Relaxed structures: SnCu

In SnCu, every Sn atom was replaced by Ge, Ag or Sb. Each began in the structure of SnCu, and the atoms and the lattice relaxed within its symmetry.

SnCu (P63/mmc), relaxed in MS2 (GPAW):
{"group": "P6_3/mmc", "cell": {"a": 4.106, "c": 4.962}, "sites": [["Cu", "2a", 0, 0, 0], ["Sn", "2c", "1/3", "2/3", 0.25]]}

SnCu (P63/mmc), relaxed in TM (VASP):
{"group": "P6_3/mmc", "cell": {"a": 4.103, "c": 4.954}, "sites": [["Cu", "2a", 0, 0, 0], ["Sn", "2c", "1/3", "2/3", 0.25]]}

SnCu (P63/mmc), relaxed in optB88-vdW (SIESTA):
{"group": "P6_3/mmc", "cell": {"a": 4.222, "c": 5.075}, "sites": [["Cu", "2a", 0, 0, 0], ["Sn", "2c", "1/3", "2/3", 0.25]]}

GeCu (P63/mmc), relaxed in MS2 (GPAW):
{"group": "P6_3/mmc", "cell": {"a": 3.78, "c": 4.835}, "sites": [["Cu", "2a", 0, 0, 0], ["Ge", "2c", "1/3", "2/3", 0.25]]}

GeCu (P63/mmc), relaxed in TM (VASP):
{"group": "P6_3/mmc", "cell": {"a": 3.76, "c": 4.822}, "sites": [["Cu", "2a", 0, 0, 0], ["Ge", "2c", "1/3", "2/3", 0.25]]}

GeCu (P63/mmc), relaxed in optB88-vdW (SIESTA):
{"group": "P6_3/mmc", "cell": {"a": 3.88, "c": 4.965}, "sites": [["Cu", "2a", 0, 0, 0], ["Ge", "2c", "1/3", "2/3", 0.25]]}

AgCu (P63/mmc), unstable to distortion according to a learned potential, relaxed in PBEsol (our DFT code):
{"group": "P6_3/mmc", "cell": {"a": 3.943, "c": 4.767}, "sites": [["Ag", "2c", "1/3", "2/3", 0.25], ["Cu", "2a", 0, 0, 0]]}

AgCu (P63/mmc), unstable to distortion according to a learned potential, relaxed in MS2 (GPAW):
{"group": "P6_3/mmc", "cell": {"a": 3.95, "c": 4.77}, "sites": [["Ag", "2c", "1/3", "2/3", 0.25], ["Cu", "2a", 0, 0, 0]]}

AgCu (P63/mmc), unstable to distortion according to a learned potential, relaxed in TM (VASP):
{"group": "P6_3/mmc", "cell": {"a": 3.94, "c": 4.77}, "sites": [["Ag", "2c", "1/3", "2/3", 0.25], ["Cu", "2a", 0, 0, 0]]}

AgCu (P63/mmc), unstable to distortion according to a learned potential, relaxed in optB88-vdW (SIESTA):
{"group": "P6_3/mmc", "cell": {"a": 4.045, "c": 4.804}, "sites": [["Ag", "2c", "1/3", "2/3", 0.25], ["Cu", "2a", 0, 0, 0]]}

SbCu (P63/mmc), relaxed in r2SCAN (our DFT code):
{"group": "P6_3/mmc", "cell": {"a": 4.181, "c": 5.092}, "sites": [["Cu", "2a", 0, 0, 0], ["Sb", "2c", "1/3", "2/3", 0.25]]}

SbCu (P63/mmc), relaxed in PBEsol (our DFT code):
{"group": "P6_3/mmc", "cell": {"a": 4.161, "c": 5.026}, "sites": [["Cu", "2a", 0, 0, 0], ["Sb", "2c", "1/3", "2/3", 0.25]]}

SbCu (P63/mmc), relaxed in MS2 (GPAW):
{"group": "P6_3/mmc", "cell": {"a": 4.143, "c": 5.022}, "sites": [["Cu", "2a", 0, 0, 0], ["Sb", "2c", "1/3", "2/3", 0.25]]}

SbCu (P63/mmc), relaxed in TM (VASP):
{"group": "P6_3/mmc", "cell": {"a": 4.143, "c": 5.003}, "sites": [["Cu", "2a", 0, 0, 0], ["Sb", "2c", "1/3", "2/3", 0.25]]}

SbCu (P63/mmc), relaxed in optB88-vdW (SIESTA):
{"group": "P6_3/mmc", "cell": {"a": 4.268, "c": 5.122}, "sites": [["Cu", "2a", 0, 0, 0], ["Sb", "2c", "1/3", "2/3", 0.25]]}

AgCu (P63/mmc), held on the lattice of SnCu, relaxed in r2SCAN (our DFT code):
{"group": "P6_3/mmc", "cell": {"a": 4.143, "c": 5.004}, "sites": [["Ag", "2c", "1/3", "2/3", 0.25], ["Cu", "2a", 0, 0, 0]]}

AgCu (P63/mmc), held on the lattice of SnCu, relaxed in PBEsol (our DFT code):
{"group": "P6_3/mmc", "cell": {"a": 4.122, "c": 4.972}, "sites": [["Ag", "2c", "1/3", "2/3", 0.25], ["Cu", "2a", 0, 0, 0]]}

AgCu (P63/mmc), held on the lattice of SnCu, relaxed in MS2 (GPAW):
{"group": "P6_3/mmc", "cell": {"a": 4.105, "c": 4.963}, "sites": [["Ag", "2c", "1/3", "2/3", 0.25], ["Cu", "2a", 0, 0, 0]]}

AgCu (P63/mmc), held on the lattice of SnCu, relaxed in TM (VASP):
{"group": "P6_3/mmc", "cell": {"a": 4.103, "c": 4.956}, "sites": [["Ag", "2c", "1/3", "2/3", 0.25], ["Cu", "2a", 0, 0, 0]]}

AgCu (P63/mmc), held on the lattice of SnCu, relaxed in optB88-vdW (SIESTA):
{"group": "P6_3/mmc", "cell": {"a": 4.221, "c": 5.075}, "sites": [["Ag", "2c", "1/3", "2/3", 0.25], ["Cu", "2a", 0, 0, 0]]}
